Relaxed structures: Mg3Cd3Zn2O8

In Mg3Cd3Zn2O8, every Zn atom was replaced by Mn, Cu or Sn. Each began in the structure of Mg3Cd3Zn2O8, and the atoms and the lattice relaxed within its symmetry.

Mg3Cd3Zn2O8 (Pmm2), unstable to distortion according to a learned potential, relaxed in PBE (VASP):
{"group": "Pmm2", "cell": {"a": 3.146, "b": 8.994, "c": 6.418}, "sites": [["Cd", "1b", 0, 0.5, 0.0039], ["Cd", "2h", 0.5, 0.247, 0.7471], ["Mg", "1b", 0, 0.5, 0.4864], ["Mg", "2h", 0.5, 0.2406, 0.2563], ["O", "1c", 0.5, 0, 0.2614], ["O", "1c", 0.5, 0, 0.741], ["O", "1d", 0.5, 0.5, 0.2671], ["O", "1d", 0.5, 0.5, 0.7216], ["O", "2g", 0, 0.2328, 0.029], ["O", "2g", 0, 0.2532, 0.4728], ["Zn", "1a", 0, 0, 0.0141], ["Zn", "1a", 0, 0, 0.4942]]}

Mg3Cd3Sn2O8 (Pmm2), held on the lattice of Mg3Cd3Zn2O8, relaxed in PBE (VASP):
{"group": "Pmm2", "cell": {"a": 3.146, "b": 8.993, "c": 6.418}, "sites": [["Cd", "1b", 0, 0.5, 0.9781], ["Cd", "2h", 0.5, 0.2551, 0.7351], ["Mg", "1b", 0, 0.5, 0.4771], ["Mg", "2h", 0.5, 0.272, 0.2504], ["O", "1c", 0.5, 0, 0.2513], ["O", "1c", 0.5, 0, 0.8323], ["O", "1d", 0.5, 0.5, 0.2514], ["O", "1d", 0.5, 0.5, 0.6956], ["O", "2g", 0, 0.235, 0.0387], ["O", "2g", 0, 0.2702, 0.4554], ["Sn", "1a", 0, 0, 0.0345], ["Sn", "1a", 0, 0, 0.5204]]}
